Relaxed structures: PbTiO3

A uniaxial stress strained PbTiO3 along [100]. Positive strain is tensile. The atoms and the rest of the lattice relaxed, so that the only stress is the imposed one.

PbTiO3 (P4mm), -3% uniaxial strain along [100], relaxed in PBE (Quantum ESPRESSO):
{"group": "Pmm2", "cell": {"a": 3.725, "b": 3.875, "c": 4.874}, "sites": [["O", "1b", 0, 0.5, 0.4775], ["O", "1c", 0.5, 0, 0.4936], ["O", "1d", 0.5, 0.5, 0.9591], ["Pb", "1a", 0, 0, 0.159], ["Ti", "1d", 0.5, 0.5, 0.601]]}

PbTiO3 (P4mm), -1.5% uniaxial strain along [100], relaxed in PBE (Quantum ESPRESSO):
{"group": "Pmm2", "cell": {"a": 3.783, "b": 3.857, "c": 4.824}, "sites": [["O", "1a", 0, 0, 0.4898], ["O", "1b", 0, 0.5, 0.9608], ["O", "1d", 0.5, 0.5, 0.4823], ["Pb", "1c", 0.5, 0, 0.1579], ["Ti", "1b", 0, 0.5, 0.5994]]}

PbTiO3 (P4mm), +1.5% uniaxial strain along [100], relaxed in PBE (Quantum ESPRESSO):
{"group": "Pmm2", "cell": {"a": 3.825, "b": 3.898, "c": 4.722}, "sites": [["O", "1b", 0, 0.5, 0.5163], ["O", "1c", 0.5, 0, 0.5099], ["O", "1d", 0.5, 0.5, 0.0355], ["Pb", "1a", 0, 0, 0.8442], ["Ti", "1d", 0.5, 0.5, 0.4039]]}

PbTiO3 (P4mm), +3% uniaxial strain along [100], relaxed in PBE (Quantum ESPRESSO):
{"group": "Pmm2", "cell": {"a": 3.813, "b": 3.955, "c": 4.669}, "sites": [["O", "1b", 0, 0.5, 0.5186], ["O", "1c", 0.5, 0, 0.5069], ["O", "1d", 0.5, 0.5, 0.0334], ["Pb", "1a", 0, 0, 0.8453], ["Ti", "1d", 0.5, 0.5, 0.4056]]}

PbTiO3 (P4mm), +3% uniaxial strain along [100], other dimensions held, relaxed in PBE (Quantum ESPRESSO):
{"group": "Pmm2", "cell": {"a": 3.84, "b": 3.955, "c": 4.773}, "sites": [["O", "1b", 0, 0.5, 0.5181], ["O", "1c", 0.5, 0, 0.5095], ["O", "1d", 0.5, 0.5, 0.0418], ["Pb", "1a", 0, 0, 0.8359], ["Ti", "1d", 0.5, 0.5, 0.4045]]}
